Relaxed structures: Ca2Pd3Ge

One point defect at a time was put into Ca2Pd3Ge: Ca vacancy; Pd-on-Ge antisite. The perfect cell has 24 atoms. Its lattice was held, and the atoms relaxed.

Ca2Pd3Ge (R-3m), relaxed in PBEsol (VASP):
{"group": "R-3m", "cell": {"a": 5.567, "c": 12.244}, "sites": [["Ca", "6c", 0, 0, 0.1275], ["Ge", "3b", 0, 0, 0.5], ["Pd", "9e", 0, 0.5, 0]]}

A neutral Ca vacancy in Ca2Pd3Ge (R-3m), 24-atom cell, relaxed in PBEsol (VASP):
{"group": "R3m", "cell": {"a": 11.134, "c": 12.244}, "sites": [["Ca", "3a", 0, 0, 0.0762], ["Ca", "9b", 0.0026, 0.5013, 0.8747], ["Ca", "9b", 0.1827, 0.3653, 0.4695], ["Ge", "3a", 0, 0, 0.4993], ["Ge", "9b", 0.1686, 0.3372, 0.8356], ["Pd", "9b", 0.0832, 0.1664, 0.6636], ["Pd", "9b", 0.1633, 0.0816, 0.3319], ["Pd", "18c", 0.0019, 0.2579, 0.0044]]}

A neutral Pd-on-Ge antisite in Ca2Pd3Ge (R-3m), 24-atom cell, relaxed in PBEsol (VASP):
{"group": "R-3m", "cell": {"a": 11.134, "c": 12.244}, "sites": [["Ca", "6c", 0, 0, 0.1249], ["Ca", "18h", 0.0082, 0.5041, 0.1284], ["Ge", "9d", 0, 0.5, 0.5], ["Pd", "3b", 0, 0, 0.5], ["Pd", "18f", 0, 0.251, 0], ["Pd", "18h", 0.0824, 0.1648, 0.6761]]}
